Ga2SbPAs2 (P3m1)

Ga2SbPAs2 was built from Ga2AlPAs2 (P3m1; itself made from GaAs by substitution) by replacing Al by Sb.

How was it computed?
Structure relaxed by r2SCAN in the program VASP. Relaxed separately: PBEsol (VASP) and the machine-learned potential MACE-MPA-0.

Computing times, on virtual CPUs of a shared Intel Xeon server
Method | k-points | One run
r2SCAN (VASP) | 10×10×2 | 4.7 min on 4 CPUs
PBEsol (VASP) | 10×10×2 | 5 min on 1 CPU
r2SCAN+D4 (VASP) | 10×10×2 | 34 min on 2 CPUs
mTASK (VASP) | 10×10×2 | 26 min on 2 CPUs
HSE06 (VASP) | 6×6×1 | 10 min on 16 CPUs
MACE-MPA-0 | n/a | under 1 s on 1 CPU
One run is the wall time to compute the 12-atom cell from scratch, at fixed geometry with those k-points, plus any analysis of its bands, orbitals and charges, which differs between methods.

An atom moved by 0.9 Å as the cell relaxed, so its bonds may not be those that it was built with. A machine-learned potential finds that this structure, once disturbed, distorts and gains at least 61 meV per atom. The formation energy's elemental references include orthorhombic P. The density of states is a broadened average over interpolated bands, and can be 20% or more from the value at the Fermi level itself.

Where are the atoms?
The crystal is trigonal (P3m1). Its primitive cell in extended XYZ format, in Å:
12
Lattice="3.9526 0 0 -1.9763 3.423 0 0 0 22.3056" pbc="T T T"
Sb 0 2.282 14.233
Sb 1.976 1.141 19.231
P 0 0 3.201
P 0 0 12.931
Ga 0 0 0.817
Ga 0 2.282 3.921
Ga 1.976 1.141 7.228
Ga 0 0 10.529
As 0 2.282 6.403
As 1.976 1.141 9.706
As 0 2.282 17.758
As 1.976 1.141 22.299

What does the calculation predict?
Method | Formation energy (eV/atom) | Volume per atom (Å³) | Density of states within 0.4 eV of E_F (states/eV per atom)
r2SCAN | −0.183 | 25.15 | 0.25
PBEsol | −0.092 | 24.51 | 0.24
MACE-MPA-0 | −0.180 | 26.43 | n/a

It has no band gap in r2SCAN.

What is known of its stability?
At 0 K, MACE-MPA-0 finds a vibration that is very soft or unstable.